Crystal record: MoAlSi (Fdd2)

This crystal was built from TaAlSi (Fdd2) by replacing Ta by Mo.

Method
r2SCAN: meta-GGA DFT, gave the structure
HSE06: hybrid DFT, relaxed for itself

Computing times, on virtual CPUs of a shared AMD EPYC server
Method | k-points | One run
r2SCAN | 9×9×9 | 63 s on 1 CPU
r2SCAN+SOC | 9×9×9 | 1.8 min on 1 CPU
HSE06 | 7×7×7 | 86 s on 2 CPUs
HSE12s+SOC | 7×7×7 | 2.4 min on 8 CPUs
PBEsol+DMFT (w2dynamics) | 8×8×8 | not given
One run is the wall time to compute the 6-atom cell from scratch, at fixed geometry with those k-points, plus any analysis of its bands, orbitals and charges, which differs between methods. DMFT's k-points and times are for primitive cells, which can have fewer atoms, and one run covers its bands and all the iterations of its loop.

The plasma energy is the unscreened one, from the bands' slopes on the Fermi surface, which was sampled on a fine grid of its own, and not on the k-mesh. It is not the plasmon's energy, which is shifted by transitions between bands. Among metals that have been measured, Drude fits to optical data mostly come within 10% of such values for simple and noble metals. They are up to about 40% lower for transition metals and their compounds, and lower still for strongly correlated ones. The mean over directions is a root mean square. The resistivity is only the part that phonons cause in a perfect, ordered crystal, by the Boltzmann equation with harmonic phonons and no thermal expansion. In tests, half of 74 compounds measured 1.1 to 2 times r2SCAN's value, or 1.2 to 2.1 times PBEsol's, in part from their defects. A quarter measured more, carbides often several times as much, and a few about a third less than was computed. The mean over directions is the inverse of the mean conductivity, and is near a polycrystal's value. HSE06 tends to make a metal's bands too wide and its moments too large, so a GGA is often nearer to measurement.

Structure
The crystal is orthorhombic (Fdd2). Its primitive cell in POSCAR format:
MoAlSi
1.0
0 4.3652 4.1092
2.372 0 4.1092
2.372 4.3652 0
Al Si Mo
2 2 2
Direct
0.3412 0.3412 0.6589
0.5911 0.5911 0.9088
0.6665 0.6665 0.3335
0.9165 0.9165 0.5835
0.0017 0.0017 0.9983
0.2517 0.2517 0.2483

Properties
Method | Formation energy (eV/atom) | Volume per atom (Å³) | Resistivity from phonons at 300 K (mean over directions), in μΩ cm | Drude plasma energy (mean over directions), in eV
r2SCAN | −0.395 | 14.18 | 32.9 | 3.37
HSE06 | −0.427 | 14.06 | n/a | n/a

It has no band gap in r2SCAN, and the states at the Fermi level are mainly Mo d. It has none in HSE06 or HSE12s+SOC either. Dynamical mean-field theory (PBEsol+DMFT in w2dynamics; U = 3.2 eV and J = 0.53 eV on Mo d) describes the paramagnet at 600 K. Such results depend on U and J. The paramagnet is a Fermi liquid. It has a mass enhancement of 1.1 and no large unscreened d moment.

Stability
At 0 K, r2SCAN finds no imaginary vibration in a supercell of 384 atoms.